Computed properties of Mo2PtSe2Te4 (P3m1)

This crystal was built from Cr2PtSe2Te4 (P3m1; itself made from CrTe2 by substitution) by replacing Cr by Mo.

Method
The geometry is from rev-vdW-DF2 (VASP, 500 eV cutoff) under symmetry constraints.

Computing times, on virtual CPUs of a shared server
Method | k-points | One run
rev-vdW-DF2 (VASP) | 10×10×2 | 2.1 min on 12 CPUs
r2SCAN (VASP) | 10×10×2 | 9.8 min on 4 CPUs
HSEsol (VASP) | 6×6×1 | 5.3 min on 12 CPUs
One run is the wall time to compute the 9-atom cell from scratch, at fixed geometry with those k-points, plus any analysis of its bands, orbitals and charges, which differs between methods.

The cell's proportions changed by 31% as it relaxed. A machine-learned potential finds that this structure, once disturbed, distorts and gains at least 112 meV per atom. The density of states is a broadened average over interpolated bands, and can be 20% or more from the value at the Fermi level itself.

Structure
The crystal is trigonal (P3m1). Its primitive cell in JSON:
{"lattice_angstrom": [[-1.774, -3.0726, 0.0], [3.548, 0.0, 0.0], [0.0, 0.0, 20.0935]], "species": ["Mo", "Mo", "Se", "Se", "Te", "Te", "Te", "Te", "Pt"], "fractional": [[0.0, 0.0, 0.5166], [0.0, 0.0, 0.8376], [0.6667, 0.3333, 0.5937], [0.6667, 0.3333, 0.9149], [0.3333, 0.6667, 0.0697], [0.6667, 0.3333, 0.2433], [0.3333, 0.6667, 0.4234], [0.3333, 0.6667, 0.7448], [0.0, 0.0, 0.156]]}

Properties
Property | rev-vdW-DF2
Formation energy (eV/atom) | −0.186
Volume per atom (Å³) | 24.34
Density of states at E_F (states/eV per atom) | 0.46

It has no band gap in rev-vdW-DF2, and the states at the Fermi level are mainly Mo d and Te p.